Relaxed structures: PdTeSe

Films of PdTeSe with (11-20) faces were cut to different thicknesses. Each has the bulk's composition, and bare surfaces. The in-plane lattice was held at the bulk's, and all atoms relaxed.

The (11-20) surface of PdTeSe (P3m1), 3.9 Å film, relaxed in PBEsol (Quantum ESPRESSO):
6
Lattice="4.8658 0 0 0 6.7677 0 0 0 14.9504" pbc="T T F"
Se 3.438 6.204 6.035
Te 1.652 2.82 7.104
Pd 4.642 1.128 7.475
Pd 4.642 4.512 7.475
Te 1.652 6.204 7.846
Se 3.438 2.82 8.916

The (11-20) surface of PdTeSe (P3m1), 5.9 Å film, relaxed in PBEsol (Quantum ESPRESSO):
9
Lattice="4.8658 0 0 0 6.7677 0 0 0 16.9008" pbc="T T F"
Te 1.367 3.251 6.586
Pd 4.779 1.115 6.664
Se 3.583 5.766 6.665
Se 3.37 2.363 8.45
Pd 4.836 4.525 8.45
Te 1.531 6.688 8.45
Pd 4.779 1.115 10.236
Se 3.583 5.766 10.236
Te 1.367 3.251 10.315

The (11-20) surface of PdTeSe (P3m1), 7.8 Å film, relaxed in PBEsol (Quantum ESPRESSO):
12
Lattice="4.8658 0 0 0 6.7677 0 0 0 18.8512" pbc="T T F"
Te 0.939 3.501 6.319
Se 3.932 5.51 6.42
Pd 4.759 1.091 6.657
Se 3.498 2.307 8.518
Pd 4.845 4.526 8.549
Te 1.49 6.752 8.472
Pd 4.845 1.142 10.302
Se 3.498 5.691 10.334
Te 1.49 3.368 10.379
Pd 4.759 4.475 12.194
Se 3.932 2.126 12.431
Te 0.939 0.117 12.532

The (11-20) surface of PdTeSe (P3m1), 9.8 Å film, relaxed in PBEsol (Quantum ESPRESSO):
15
Lattice="4.8658 0 0 0 6.7677 0 0 0 20.8016" pbc="T T F"
Te 1.431 3.18 6.654
Se 3.484 5.814 6.687
Pd 4.787 1.097 6.832
Se 3.377 2.459 8.395
Pd 4.819 4.528 8.405
Te 1.545 6.619 8.428
Pd 4.816 1.105 10.401
Te 1.277 3.332 10.401
Se 3.677 5.693 10.401
Se 3.377 2.459 12.406
Pd 4.819 4.528 12.396
Te 1.545 6.619 12.374
Pd 4.787 1.097 13.969
Te 1.431 3.18 14.148
Se 3.484 5.814 14.114
